Relaxed structures: ZrAg

In ZrAg, every Zr atom was replaced by Ti or Mo. Each began in the structure of ZrAg, and the atoms and the lattice relaxed within its symmetry.

ZrAg (P4/nmm), relaxed in AM05 (SIESTA):
{"group": "P4/nmm", "origin": 2, "cell": {"a": 3.435, "c": 6.561}, "sites": [["Ag", "2c", 0.25, 0.25, 0.3873], ["Zr", "2c", 0.25, 0.25, 0.8562]]}

TiAg (P4/nmm), relaxed in r2SCAN (our DFT code):
{"group": "P4/nmm", "origin": 2, "cell": {"a": 3.252, "c": 6.372}, "sites": [["Ag", "2c", 0.25, 0.25, 0.3717], ["Ti", "2c", 0.25, 0.25, 0.8726]]}

TiAg (P4/nmm), relaxed in AM05 (SIESTA):
{"group": "P4/nmm", "origin": 2, "cell": {"a": 3.221, "c": 6.33}, "sites": [["Ag", "2c", 0.25, 0.25, 0.3715], ["Ti", "2c", 0.25, 0.25, 0.873]]}

MoAg (P4/nmm), held on the lattice of ZrAg, relaxed in PBEsol (our DFT code):
{"group": "P4/nmm", "origin": 2, "cell": {"a": 3.446, "c": 6.527}, "sites": [["Ag", "2c", 0.25, 0.25, 0.3716], ["Mo", "2c", 0.25, 0.25, 0.9185]]}

MoAg (P4/nmm), held on the lattice of ZrAg, relaxed in r2SCAN (our DFT code):
{"group": "P4/nmm", "origin": 2, "cell": {"a": 3.479, "c": 6.611}, "sites": [["Ag", "2c", 0.25, 0.25, 0.3722], ["Mo", "2c", 0.25, 0.25, 0.9221]]}

MoAg (P4/nmm), held on the lattice of ZrAg, relaxed in AM05 (SIESTA):
{"group": "P4/nmm", "origin": 2, "cell": {"a": 3.435, "c": 6.561}, "sites": [["Ag", "2c", 0.25, 0.25, 0.3723], ["Mo", "2c", 0.25, 0.25, 0.9172]]}
